Relaxed structures: Mg6AlSn

In Mg6AlSn, every Sn atom was replaced by Ga, Ge or In. Each began in the structure of Mg6AlSn, and the atoms and the lattice relaxed within its symmetry.

Mg6AlGe (P4/mmm), relaxed in PBEsol (VASP):
{"group": "P4/mmm", "cell": {"a": 4.312, "c": 8.668}, "sites": [["Al", "1c", 0.5, 0.5, 0], ["Ge", "1d", 0.5, 0.5, 0.5], ["Mg", "1a", 0, 0, 0], ["Mg", "1b", 0, 0, 0.5], ["Mg", "4i", 0, 0.5, 0.2519]]}

Mg6AlGe (P4/mmm), relaxed in OFR2 (VASP):
{"group": "P4/mmm", "cell": {"a": 4.278, "c": 8.622}, "sites": [["Al", "1c", 0.5, 0.5, 0], ["Ge", "1d", 0.5, 0.5, 0.5], ["Mg", "1a", 0, 0, 0], ["Mg", "1b", 0, 0, 0.5], ["Mg", "4i", 0, 0.5, 0.2513]]}

Mg6AlGe (P4/mmm), relaxed in LAK (VASP):
{"group": "P4/mmm", "cell": {"a": 4.303, "c": 8.677}, "sites": [["Al", "1c", 0.5, 0.5, 0], ["Ge", "1d", 0.5, 0.5, 0.5], ["Mg", "1a", 0, 0, 0], ["Mg", "1b", 0, 0, 0.5], ["Mg", "4i", 0, 0.5, 0.2499]]}

Mg6AlGe (P4/mmm), relaxed in HSE06 (VASP):
{"group": "P4/mmm", "cell": {"a": 4.325, "c": 8.708}, "sites": [["Al", "1c", 0.5, 0.5, 0], ["Ge", "1d", 0.5, 0.5, 0.5], ["Mg", "1a", 0, 0, 0], ["Mg", "1b", 0, 0, 0.5], ["Mg", "4i", 0, 0.5, 0.2517]]}

Mg6AlIn (P4/mmm), relaxed in OFR2 (VASP):
{"group": "P4/mmm", "cell": {"a": 4.372, "c": 8.769}, "sites": [["Al", "1c", 0.5, 0.5, 0], ["In", "1d", 0.5, 0.5, 0.5], ["Mg", "1a", 0, 0, 0], ["Mg", "1b", 0, 0, 0.5], ["Mg", "4i", 0, 0.5, 0.2436]]}

Mg6AlIn (P4/mmm), relaxed in LAK (VASP):
{"group": "P4/mmm", "cell": {"a": 4.405, "c": 8.864}, "sites": [["Al", "1c", 0.5, 0.5, 0], ["In", "1d", 0.5, 0.5, 0.5], ["Mg", "1a", 0, 0, 0], ["Mg", "1b", 0, 0, 0.5], ["Mg", "4i", 0, 0.5, 0.2392]]}

Mg6AlGa (P4/mmm), held on the lattice of Mg6AlSn, relaxed in r2SCAN (VASP):
{"group": "P4/mmm", "cell": {"a": 4.4, "c": 8.806}, "sites": [["Al", "1c", 0.5, 0.5, 0], ["Ga", "1d", 0.5, 0.5, 0.5], ["Mg", "1a", 0, 0, 0], ["Mg", "1b", 0, 0, 0.5], ["Mg", "4i", 0, 0.5, 0.2512]]}

Mg6AlGa (P4/mmm), held on the lattice of Mg6AlSn, relaxed in PBEsol (VASP):
{"group": "P4/mmm", "cell": {"a": 4.405, "c": 8.788}, "sites": [["Al", "1c", 0.5, 0.5, 0], ["Ga", "1d", 0.5, 0.5, 0.5], ["Mg", "1a", 0, 0, 0], ["Mg", "1b", 0, 0, 0.5], ["Mg", "4i", 0, 0.5, 0.2513]]}

Mg6AlGa (P4/mmm), held on the lattice of Mg6AlSn, relaxed in OFR2 (VASP):
{"group": "P4/mmm", "cell": {"a": 4.37, "c": 8.757}, "sites": [["Al", "1c", 0.5, 0.5, 0], ["Ga", "1d", 0.5, 0.5, 0.5], ["Mg", "1a", 0, 0, 0], ["Mg", "1b", 0, 0, 0.5], ["Mg", "4i", 0, 0.5, 0.2519]]}

Mg6AlGa (P4/mmm), held on the lattice of Mg6AlSn, relaxed in LAK (VASP):
{"group": "P4/mmm", "cell": {"a": 4.412, "c": 8.812}, "sites": [["Al", "1c", 0.5, 0.5, 0], ["Ga", "1d", 0.5, 0.5, 0.5], ["Mg", "1a", 0, 0, 0], ["Mg", "1b", 0, 0, 0.5], ["Mg", "4i", 0, 0.5, 0.2482]]}

Mg6AlGa (P4/mmm), held on the lattice of Mg6AlSn, relaxed in HSE06 (VASP):
{"group": "P4/mmm", "cell": {"a": 4.421, "c": 8.827}, "sites": [["Al", "1c", 0.5, 0.5, 0], ["Ga", "1d", 0.5, 0.5, 0.5], ["Mg", "1a", 0, 0, 0], ["Mg", "1b", 0, 0, 0.5], ["Mg", "4i", 0, 0.5, 0.2505]]}
